Computed properties of Ag2AsF8 (C2/m)

Ag2AsF8 was modelled from Ag2SbF8 (C2/m) by replacing Sb by As.

The geometry is from rev-vdW-DF2 (VASP, 520 eV cutoff) under symmetry constraints. Single-point runs followed with the hybrid HSE06+D3(BJ) (VASP).

Computing times, on virtual CPUs of a shared Intel Xeon server
Method | k-points | One run
rev-vdW-DF2 (VASP) | 5×5×7 | 3.4 min on 16 CPUs
OFR2 (VASP) | 5×5×7 | 2.6 min on 4 CPUs
HSE06+D3(BJ) (VASP) | 6×6×8 | 52 min on 16 CPUs
One run is the wall time to compute the 11-atom cell from scratch, at fixed geometry with those k-points, plus any analysis of its bands, orbitals and charges, which differs between methods. HSE06+D3(BJ) (VASP) takes its exact exchange from every second k-point along each axis.

HSE06+D3(BJ) tends to make a metal's bands too wide and its moments too large, so a GGA is often nearer to measurement. The density of states is a broadened average over interpolated bands, and can be 20% or more from the value at the Fermi level itself.

Monoclinic, C2/m (No. 12), with a = 9.662 Å, b = 7.520 Å, c = 4.409 Å, β = 91.2°
F 4i (0.134, 0, 0.729), 4i (0.389, 0, 0.256), 8j (0.091, 0.167, 0.206)
Ag 4i (0.627, 0, 0.247)
As 2a (0, 0, 0)

Formation energy (eV/atom): rev-vdW-DF2 gives −1.678
Volume per atom (Å³): rev-vdW-DF2 gives 14.56
Density of states within 0.4 eV of E_F (states/eV per atom): rev-vdW-DF2 gives 0.25, HSE06+D3(BJ) gives 0.17

It has no band gap in rev-vdW-DF2, and the states at the Fermi level are mainly Ag d and F p. It has none in HSE06+D3(BJ) either. Local-orbital LDA in the program SIESTA has no result, as it relaxes the crystal to another structure. r2SCAN+D3(BJ) in the program VASP has no result, as it relaxes the crystal to another structure.